Relaxed structures: NaBa3BiO6

In NaBa3BiO6, one O atom in 24 was replaced by N or F. All runs used one cell of 44 atoms, in which the atoms and the lattice relaxed.

NaBa3BiO6 (R-3c), relaxed in HSE06:
{"group": "R-3c", "cell": {"a": 10.401, "c": 12.108}, "sites": [["Ba", "18e", 0, 0.3494, 0.25], ["Bi", "6b", 0, 0, 0], ["Na", "6a", 0, 0, 0.25], ["O", "36f", 0.0222, 0.1751, 0.3982]]}

NaBa3BiO6 (R-3c), relaxed in PBEsol:
{"group": "R-3c", "cell": {"a": 10.339, "c": 12.086}, "sites": [["Ba", "18e", 0, 0.3502, 0.25], ["Bi", "6b", 0, 0, 0], ["Na", "6a", 0, 0, 0.25], ["O", "36f", 0.022, 0.1776, 0.3969]]}

NaBa3BiO6 (R-3c), relaxed in r2SCAN+D3(BJ)-ATM:
{"group": "R-3c", "cell": {"a": 10.4, "c": 12.08}, "sites": [["Ba", "18e", 0, 0.3508, 0.25], ["Bi", "6b", 0, 0, 0], ["Na", "6a", 0, 0, 0.25], ["O", "36f", 0.0212, 0.1754, 0.3969]]}

NaBa3BiO6 (R-3c), relaxed in HISS:
{"group": "R-3c", "cell": {"a": 10.354, "c": 12.053}, "sites": [["Ba", "18e", 0, 0.3499, 0.25], ["Bi", "6b", 0, 0, 0], ["Na", "6a", 0, 0, 0.25], ["O", "36f", 0.0212, 0.1737, 0.3988]]}

N substituting for O in NaBa3BiO6 (R-3c), 1 in 24, spin-polarized, relaxed in HSE06:
44
Lattice="5.1972 -2.999 8.0968 -5.2028 -3.0188 8.093 -0.0144 -6.0226 -8.0967" pbc="T T T"
Na -0.035 -6.092 -5.082
O 1.686 -6.196 -3.281
N -0.705 -4.429 -3.292
O -1.021 -7.477 -3.227
Bi -0.013 -6.032 -2.003
O 0.67 -7.597 -0.783
O -1.74 -5.805 -0.782
O 1.052 -4.666 -0.742
Ba 1.803 -9.165 1.019
Ba -3.652 -6.025 1.015
Na -0.017 -6.009 1.02
Ba 1.811 -2.857 1.005
O -3.52 -8.834 1.231
O 4.15 -7.63 1.211
O -0.689 -1.572 1.234
O 1.009 -7.399 2.805
O -1.715 -6.214 2.824
O 0.676 -4.44 2.827
Ba -1.593 -9.026 3.027
Ba 3.323 -5.814 2.96
Ba -1.822 -3.173 3.047
Bi -0.002 -6.03 4.053
Ba 1.792 -8.912 5.05
Ba -3.367 -6.149 5.08
Ba 1.556 -3.004 5.058
O -0.681 -7.612 5.278
O 1.716 -5.833 5.276
O -1.029 -4.664 5.298
O 0.664 -10.467 6.848
O -4.175 -4.398 6.867
O 3.489 -3.206 6.859
Ba -1.833 -9.169 7.068
Na 0.006 -6.026 7.085
Ba 3.626 -5.987 7.12
Ba -1.817 -2.871 7.084
Bi -0.022 -12.03 8.087
O -1.018 -7.384 8.865
O 1.708 -6.204 8.89
O -0.677 -4.429 8.886
Bi -0.001 -6.009 10.116
O 0.674 -7.589 11.346
O -1.719 -5.816 11.339
O 1.02 -4.635 11.356
Na -0.019 -6.034 13.148

N substituting for O in NaBa3BiO6 (R-3c), 1 in 24, spin-polarized, relaxed in PBEsol:
44
Lattice="5.1595 -2.9756 8.0804 -5.1736 -2.9992 8.0807 -0.0134 -5.9839 -8.0839" pbc="T T T"
Na -0.036 -6.047 -5.072
O 1.691 -6.134 -3.301
N -0.723 -4.377 -3.293
O -1.027 -7.452 -3.241
Bi -0.025 -5.983 -2
O 0.683 -7.564 -0.774
O -1.761 -5.78 -0.752
O 1.052 -4.607 -0.721
Ba 1.791 -9.112 1.012
Ba -3.641 -5.989 1.017
Na -0.019 -5.969 1.017
Ba 1.803 -2.83 1.004
O -3.475 -8.781 1.244
O 4.108 -7.555 1.225
O -0.702 -1.586 1.246
O 1.009 -7.375 2.78
O -1.733 -6.168 2.803
O 0.686 -4.388 2.806
Ba -1.576 -8.964 3.017
Ba 3.301 -5.773 2.957
Ba -1.816 -3.158 3.04
Bi -0.004 -5.991 4.044
Ba 1.785 -8.843 5.039
Ba 1.535 -2.98 5.047
Ba -3.349 -6.12 5.071
O -0.696 -7.582 5.284
O 1.738 -5.804 5.278
O -1.025 -4.606 5.307
O 0.665 -10.373 6.819
O -4.141 -4.392 6.839
O 3.434 -3.18 6.829
Ba -1.836 -9.111 7.056
Na 0.003 -5.987 7.072
Ba 3.612 -5.952 7.105
Ba -1.813 -2.843 7.071
Bi -0.03 -11.95 8.07
O -1.029 -7.358 8.832
O 1.716 -6.16 8.855
O -0.693 -4.376 8.852
Bi -0.008 -5.967 10.097
O 0.676 -7.559 11.343
O -1.74 -5.773 11.337
O 1.019 -4.579 11.349
Na -0.026 -5.992 13.125

N substituting for O in NaBa3BiO6 (R-3c), 1 in 24, spin-polarized, relaxed in r2SCAN:
44
Lattice="5.2102 -3.0064 8.1058 -5.2213 -3.0273 8.1052 -0.0125 -6.0397 -8.1077" pbc="T T T"
Na -0.031 -6.108 -5.088
O 1.694 -6.198 -3.3
N -0.718 -4.436 -3.307
O -1.02 -7.506 -3.244
Bi -0.017 -6.046 -2.005
O 0.683 -7.619 -0.775
O -1.752 -5.834 -0.766
O 1.05 -4.668 -0.729
Ba 1.812 -9.2 1.019
Ba -3.675 -6.044 1.019
Na -0.019 -6.026 1.021
Ba 1.821 -2.855 1.007
O -3.525 -8.87 1.245
O 4.167 -7.641 1.224
O -0.702 -1.58 1.247
O 1.005 -7.43 2.795
O -1.728 -6.222 2.817
O 0.686 -4.449 2.818
Ba -1.587 -9.05 3.031
Ba 3.327 -5.823 2.961
Ba -1.833 -3.19 3.05
Bi -0.003 -6.046 4.058
Ba 1.801 -8.928 5.056
Ba -3.375 -6.177 5.088
Ba 1.549 -3.012 5.065
O -0.695 -7.634 5.297
O 1.73 -5.861 5.292
O -1.024 -4.665 5.319
O 0.672 -10.494 6.846
O -4.195 -4.42 6.865
O 3.49 -3.205 6.855
Ba -1.848 -9.203 7.077
Na 0.005 -6.042 7.094
Ba 3.647 -6.007 7.128
Ba -1.83 -2.869 7.094
Bi -0.026 -12.064 8.097
O -1.021 -7.414 8.863
O 1.715 -6.213 8.888
O -0.693 -4.439 8.886
Bi -0.006 -6.025 10.129
O 0.682 -7.612 11.373
O -1.734 -5.838 11.367
O 1.015 -4.638 11.382
Na -0.023 -6.051 13.165

N substituting for O in NaBa3BiO6 (R-3c), 1 in 24, spin-polarized, relaxed in r2SCAN+D3(BJ)-ATM:
44
Lattice="5.1934 -2.9964 8.0766 -5.2056 -3.0175 8.0766 -0.0122 -6.0203 -8.079" pbc="T T T"
Na -0.031 -6.088 -5.07
O 1.689 -6.174 -3.293
N -0.717 -4.42 -3.3
O -1.017 -7.483 -3.237
Bi -0.018 -6.026 -1.998
O 0.684 -7.595 -0.769
O -1.749 -5.817 -0.759
O 1.045 -4.65 -0.723
Ba 1.808 -9.174 1.015
Ba -3.667 -6.025 1.016
Na -0.02 -6.007 1.018
Ba 1.817 -2.842 1.004
O -3.512 -8.843 1.245
O 4.155 -7.615 1.225
O -0.702 -1.577 1.246
O 1.001 -7.408 2.781
O -1.725 -6.201 2.803
O 0.685 -4.434 2.804
Ba 3.314 -5.801 2.949
Ba -1.578 -9.021 3.02
Ba -1.83 -3.182 3.039
Bi -0.003 -6.027 4.044
Ba 1.797 -8.895 5.038
Ba 1.541 -3.003 5.047
Ba -3.363 -6.161 5.071
O -0.695 -7.61 5.283
O 1.728 -5.844 5.276
O -1.019 -4.646 5.304
O 0.671 -10.458 6.818
O -4.183 -4.407 6.836
O 3.476 -3.194 6.827
Ba -1.845 -9.176 7.052
Na 0.005 -6.023 7.069
Ba 3.64 -5.989 7.102
Ba -1.827 -2.857 7.069
Bi -0.026 -12.025 8.068
O -1.019 -7.392 8.827
O -0.693 -4.424 8.85
O 1.711 -6.192 8.853
Bi -0.007 -6.006 10.093
O 0.68 -7.589 11.336
O -1.732 -5.819 11.33
O 1.011 -4.621 11.345
Na -0.024 -6.031 13.119

N substituting for O in NaBa3BiO6 (R-3c), 1 in 24, spin-polarized, relaxed in HISS:
44
Lattice="5.1748 -2.9859 8.0575 -5.1806 -3.0043 8.0544 -0.013 -5.9954 -8.0579" pbc="T T T"
Na -0.03 -6.068 -5.058
O 1.674 -6.165 -3.255
N -0.703 -4.42 -3.271
O -1.004 -7.434 -3.207
Bi -0.01 -6.005 -1.995
O 0.67 -7.549 -0.786
O -1.72 -5.789 -0.786
O 1.033 -4.645 -0.749
Ba 1.798 -9.128 1.014
Ba -3.641 -5.998 1.011
Na -0.018 -5.982 1.015
Ba 1.807 -2.838 1.001
O -3.513 -8.806 1.219
O 4.149 -7.6 1.201
O -0.689 -1.554 1.22
O 0.992 -7.362 2.8
O -1.698 -6.176 2.818
O 0.676 -4.432 2.818
Ba 3.306 -5.784 2.945
Ba -1.579 -8.986 3.015
Ba -1.817 -3.162 3.031
Bi -0.002 -6.001 4.034
Ba 1.786 -8.867 5.026
Ba 1.545 -2.992 5.035
Ba -3.348 -6.125 5.057
O -0.683 -7.563 5.246
O 1.697 -5.815 5.244
O -1.011 -4.642 5.264
O 0.666 -10.432 6.824
O -4.171 -4.373 6.841
O 3.484 -3.182 6.834
Ba -1.826 -9.133 7.034
Na 0.006 -5.997 7.051
Ba 3.615 -5.962 7.084
Ba -1.813 -2.852 7.051
Bi -0.021 -11.976 8.049
O -1 -7.347 8.829
O 1.691 -6.166 8.854
O -0.678 -4.422 8.851
Bi -0.002 -5.982 10.067
O 0.676 -7.541 11.285
O -1.702 -5.801 11.277
O 1.001 -4.616 11.294
Na -0.019 -6.008 13.085

F substituting for O in NaBa3BiO6 (R-3c), 1 in 24, spin-polarized, relaxed in HSE06:
44
Lattice="5.2198 -3.0292 8.1097 -5.2213 -3.0398 8.1068 -0.0084 -6.0194 -8.0899" pbc="T T T"
Na 0.011 -6.071 -5.046
F -0.653 -4.13 -3.469
O -1.14 -7.417 -3.303
O 1.763 -6.298 -3.294
Bi 0.032 -6.135 -1.921
O 0.637 -7.724 -0.709
O -1.794 -5.749 -0.727
O 1.116 -4.626 -0.72
Ba -3.665 -6.046 1.048
Ba 1.82 -2.841 1.019
Ba 1.825 -9.217 1.062
Na -0.036 -6.021 1.071
O -3.53 -8.857 1.243
O 4.171 -7.677 1.25
O -0.676 -1.594 1.224
O 1.035 -7.419 2.843
O 0.676 -4.467 2.847
O -1.708 -6.262 2.856
Ba 3.297 -5.795 2.913
Ba -1.575 -9.068 3.046
Ba -1.829 -3.183 3.043
Bi 0.004 -6.057 4.083
Ba 1.79 -8.957 5.106
Ba -3.367 -6.182 5.091
Ba 1.6 -3.053 5.073
O -0.676 -7.636 5.312
O 1.722 -5.854 5.303
O -1.039 -4.686 5.312
O 0.66 -10.512 6.885
O -4.191 -4.419 6.869
O 3.51 -3.247 6.873
Ba -1.799 -9.205 7.084
Na 0.01 -6.052 7.114
Ba 3.635 -6.047 7.13
Ba -1.842 -2.923 7.098
Bi 5.211 -3.029 8.106
O -0.984 -7.446 8.883
O 1.72 -6.201 8.909
O -0.716 -4.492 8.909
Bi 0.006 -6.053 10.138
O 0.718 -7.617 11.365
O -1.719 -5.916 11.358
O 0.983 -4.657 11.384
Na -0.005 -6.09 13.17

F substituting for O in NaBa3BiO6 (R-3c), 1 in 24, spin-polarized, relaxed in PBEsol:
44
Lattice="5.1863 -3.0037 8.0879 -5.1892 -3.0145 8.0857 -0.008 -5.9823 -8.0735" pbc="T T T"
Na 0.014 -6.035 -5.036
F -0.662 -4.125 -3.44
O -1.141 -7.384 -3.316
O 1.771 -6.237 -3.308
Bi 0.028 -6.086 -1.929
O 0.651 -7.689 -0.698
O -1.809 -5.709 -0.727
O 1.106 -4.562 -0.719
Ba -3.648 -6.004 1.041
Ba 1.813 -2.815 1.017
Ba 1.818 -9.16 1.056
Na -0.033 -5.979 1.055
O -0.688 -1.606 1.237
O -3.478 -8.799 1.251
O 4.136 -7.599 1.267
O 1.04 -7.392 2.814
O -1.723 -6.21 2.825
O 0.69 -4.41 2.816
Ba 3.28 -5.756 2.912
Ba -1.556 -9.001 3.031
Ba -1.82 -3.167 3.031
Bi 0.005 -6.012 4.067
Ba 1.783 -8.884 5.089
Ba -3.343 -6.145 5.077
Ba 1.578 -3.024 5.06
O -0.691 -7.599 5.31
O 1.743 -5.815 5.298
O -1.04 -4.623 5.31
O 0.668 -10.408 6.849
O -4.154 -4.405 6.832
O 3.459 -3.212 6.84
Ba -1.801 -9.145 7.064
Na 0.011 -6.007 7.092
Ba 3.624 -6.005 7.109
Ba -1.83 -2.887 7.078
Bi 5.178 -3.002 8.085
O -1 -7.411 8.842
O 1.733 -6.164 8.869
O -0.72 -4.433 8.866
Bi 0.003 -6.008 10.111
O -1.736 -5.863 11.347
O 0.71 -7.594 11.354
O 0.993 -4.604 11.372
Na -0.008 -6.039 13.136

F substituting for O in NaBa3BiO6 (R-3c), 1 in 24, spin-polarized, relaxed in r2SCAN:
44
Lattice="5.2346 -3.0345 8.1172 -5.2341 -3.0429 8.1137 -0.0075 -6.0343 -8.0995" pbc="T T T"
Na 0.013 -6.082 -5.051
F -0.671 -4.161 -3.471
O -1.129 -7.445 -3.319
O 1.772 -6.289 -3.311
Bi 0.032 -6.142 -1.927
O 0.658 -7.733 -0.704
O -1.802 -5.778 -0.717
O 1.108 -4.623 -0.712
Ba -3.684 -6.059 1.048
Ba 1.831 -2.838 1.022
Ba 1.839 -9.247 1.06
Na -0.034 -6.035 1.066
O -0.691 -1.6 1.236
O -3.528 -8.885 1.253
O 4.19 -7.683 1.267
O 1.033 -7.446 2.83
O -1.721 -6.263 2.845
O 0.688 -4.47 2.835
Ba 3.302 -5.802 2.916
Ba -1.564 -9.084 3.045
Ba -1.837 -3.2 3.043
Bi 0.005 -6.069 4.085
Ba 1.809 -8.961 5.107
Ba -3.375 -6.207 5.094
Ba 1.589 -3.053 5.078
O -0.685 -7.654 5.327
O 1.741 -5.875 5.314
O -1.034 -4.684 5.33
O 0.675 -10.528 6.878
O -4.207 -4.436 6.861
O 3.511 -3.241 6.868
Ba -1.811 -9.234 7.09
Na 0.012 -6.063 7.119
Ba 3.663 -6.063 7.13
Ba -1.849 -2.913 7.103
Bi 5.226 -3.035 8.113
O -0.99 -7.464 8.877
O 1.733 -6.215 8.905
O -0.717 -4.492 8.903
Bi 0.007 -6.064 10.147
O 0.716 -7.643 11.39
O -1.729 -5.921 11.381
O 0.992 -4.661 11.407
Na -0.005 -6.096 13.182

F substituting for O in NaBa3BiO6 (R-3c), 1 in 24, spin-polarized, relaxed in r2SCAN+D3(BJ)-ATM:
44
Lattice="5.2174 -3.0235 8.0878 -5.2171 -3.0315 8.0847 -0.0071 -6.0149 -8.0715" pbc="T T T"
Na 0.012 -6.06 -5.032
F -0.678 -4.161 -3.467
O -1.122 -7.424 -3.312
O 1.768 -6.259 -3.305
Bi 0.032 -6.119 -1.922
O 0.663 -7.706 -0.697
O -1.799 -5.762 -0.712
O 1.099 -4.6 -0.706
Ba -3.677 -6.04 1.045
Ba 1.827 -2.823 1.021
Ba 1.836 -9.219 1.056
Na -0.033 -6.014 1.06
O -0.692 -1.595 1.235
O -3.514 -8.858 1.251
O 4.178 -7.655 1.265
O 1.028 -7.424 2.816
O -1.717 -6.238 2.831
O 0.689 -4.454 2.82
Ba 3.29 -5.781 2.905
Ba -1.553 -9.05 3.031
Ba -1.832 -3.194 3.03
Bi 0.006 -6.047 4.07
Ba 1.808 -8.927 5.087
Ba -3.363 -6.19 5.076
Ba 1.58 -3.041 5.059
O -0.684 -7.627 5.312
O 1.738 -5.856 5.297
O -1.029 -4.665 5.314
O 0.675 -10.49 6.848
O -4.193 -4.422 6.832
O 3.498 -3.228 6.84
Ba -1.808 -9.205 7.064
Na 0.013 -6.042 7.093
Ba 3.656 -6.044 7.104
Ba -1.844 -2.897 7.076
Bi 5.209 -3.024 8.084
O -0.989 -7.438 8.841
O 1.728 -6.196 8.869
O -0.713 -4.474 8.866
Bi 0.007 -6.043 10.11
O -1.725 -5.897 11.344
O 0.71 -7.62 11.354
O 0.992 -4.645 11.37
Na -0.006 -6.074 13.135

F substituting for O in NaBa3BiO6 (R-3c), 1 in 24, spin-polarized, relaxed in HISS:
44
Lattice="5.1958 -3.014 8.0727 -5.1991 -3.0253 8.0707 -0.0081 -5.9916 -8.0541" pbc="T T T"
Na 0.013 -6.046 -5.024
F -0.66 -4.103 -3.456
O -1.118 -7.389 -3.28
O 1.751 -6.257 -3.272
Bi 0.031 -6.102 -1.914
O 0.643 -7.669 -0.716
O -1.78 -5.742 -0.725
O 1.098 -4.606 -0.717
Ba -3.658 -6.021 1.047
Ba 1.815 -2.821 1.018
Ba 1.821 -9.178 1.056
Na -0.037 -5.992 1.066
O -3.525 -8.829 1.23
O 4.166 -7.642 1.235
O -0.68 -1.572 1.211
O 1.013 -7.383 2.837
O 0.676 -4.458 2.842
O -1.693 -6.22 2.852
Ba 3.274 -5.762 2.896
Ba -1.56 -9.023 3.03
Ba -1.824 -3.177 3.027
Bi 0.003 -6.029 4.066
Ba 1.585 -3.037 5.049
Ba 1.783 -8.91 5.082
Ba -3.352 -6.16 5.069
O -0.677 -7.588 5.281
O 1.706 -5.838 5.269
O -1.019 -4.667 5.283
O -4.188 -4.397 6.846
O 3.502 -3.222 6.849
O 0.659 -10.477 6.861
Ba -1.796 -9.168 7.053
Na 0.01 -6.023 7.082
Ba 3.626 -6.022 7.095
Ba -1.838 -2.902 7.065
Bi 5.186 -3.015 8.068
O -0.97 -7.402 8.849
O 1.702 -6.167 8.876
O -0.71 -4.479 8.875
Bi 0.005 -6.023 10.091
O 0.711 -7.569 11.306
O -1.703 -5.889 11.298
O 0.969 -4.64 11.325
Na -0.009 -6.062 13.11
